Crystal record: Li6As2O6SeS (R3)

This crystal was built from Ag3NO3Se (R3c) by replacing 50% of the Se by S in an ordered pattern, then replacing N by As, then replacing Ag by Li.

Our DFT code relaxed the cell in r2SCAN, with our DFT code's soft PAW datasets, plane waves to 500 eV, Gaussian smearing of 0.1 eV. A copy was also relaxed with the hybrid HSE06 (our DFT code).

Computing times, on virtual CPUs of a shared AMD EPYC server
Method | k-points | One run
r2SCAN (our DFT code) | 5×5×5 | 77 s on 1 CPU
r2SCAN (our DFT code, second run) | 5×5×5 | 56 s on 1 CPU
HSE06 (our DFT code) | 5×5×5 | 94 s on 4 CPUs
HISS+SOC (our DFT code) | 5×5×5 | 3.1 min on 16 CPUs
One run is the wall time to compute the 16-atom cell from scratch, at fixed geometry with those k-points, plus any analysis of its bands, orbitals and charges, which differs between methods.

An atom moved by 1.4 Å as the cell relaxed, so its bonds may not be those that it was built with. The formation energy's elemental references include the S8 molecule.

Band gap (eV): r2SCAN gives 2.70, HSE06 gives 3.37
Formation energy (eV/atom): r2SCAN gives −1.309, HSE06 gives −1.250
Volume per atom (Å³): r2SCAN gives 14.53, HSE06 gives 14.67
Harmonic-mean electron mass (m_e): r2SCAN gives 1.117, HSE06 gives 0.911

In r2SCAN the gap is nearly direct; the valence edge is mainly As p; the conduction edge is mainly As p, Se s and O p. The machine-learned potential MACE-MPA-0 disagrees on the volume per atom, giving 16.57 Å³. Local-orbital PBEsol in the program SIESTA has no result, as its relaxation didn't settle in 14 steps.

At 0 K, r2SCAN finds no imaginary vibration at the zone centre.

The crystal is trigonal (R3). Its primitive cell in POSCAR format:
Li6As2O6SeS
1.0
4.0614 2.3448 4.0695
-4.0614 2.3448 4.0695
0 -4.6896 4.0695
As O S Se Li
2 6 1 1 6
Direct
0.0263 0.0263 0.0263
0.5145 0.5145 0.5145
0.451 0.1663 0.1425
0.1425 0.451 0.1663
0.1663 0.1425 0.451
0.6313 0.672 0.9746
0.672 0.9746 0.6313
0.9746 0.6313 0.672
0.2072 0.2072 0.2072
0.701 0.701 0.701
0.1133 0.3378 0.6772
0.6772 0.1133 0.3378
0.3378 0.6772 0.1133
0.1651 0.8526 0.6128
0.8526 0.6128 0.1651
0.6128 0.1651 0.8526